Cubic Ca3Ni4Ge4 from first principles

The starting structure is that of Ca3Ni4Ga4 (I-43m), with Ga replaced by Ge.

Method
VASP relaxed the atoms and the lattice in PBE, with PBE PAW potentials (Ca_pv, Ni_pv, Ge_d), a 520 eV cutoff, Gaussian smearing of 0.1 eV and 5×5×5 k-points along the computed cell's own vectors. The spins are collinear and spin–orbit coupling is left out, so no moment has an orbital part. An atom's moment is the part within a sphere round it, so the atoms' moments needn't add up to the cell's.

Computing times, on virtual CPUs of a shared Intel Xeon server
Method | k-points | Work | Runs | Total CPU time
PBE (VASP) | 5×5×5 | 1 cell of 11 atoms, relaxed | 5 | 3.5 h
A total includes any relaxation, mostly from another method's geometry, and further runs for band edges, spin states, other properties or references, whose cells and meshes can differ.

The PBE formation energy is against the pure elements, each relaxed by the same method, and has no fitted corrections. In a test on known compounds, such values lay typically 0.05 eV per atom from measured enthalpies, and over 0.18 in one case of ten. It doesn't show whether the crystal is stable against other compounds.

Structure
The crystal is cubic, I-43m (No. 217), with a = 7.346 Å. These and the sites are of the conventional cell, and the computed one has 11 atoms.

Element | Site | Position | Spin moment in PBE (μB)
Ca | 6b | 0, 0, 1/2 | 0.00
Ni | 8c | 0.3693, 0.3693, 0.3693 | 0.00
Ge | 8c | 0.1895, 0.1895, 0.1895 | 0.00

Results
Net spin moment of the 11-atom cell: PBE gives 0.00 μB
Formation energy: PBE gives −0.552 eV/atom
Volume: PBE gives 18.02 Å³ per atom

In PBE the state given has no atom with a moment of 0.1 μB or more, and no gap or one of under 0.1 eV. Its spins started with sizes of 1.5 μB on Ni. The crystal was first relaxed from a start with parallel spins, and two other patterns of signs were then tried at that geometry. Both ended with much the same moments as the first. An order that wasn't tried may lie lower. The relaxation kept the symmetry of the atoms and their starting spins. Any distortions of under 0.02 Å were then averaged out.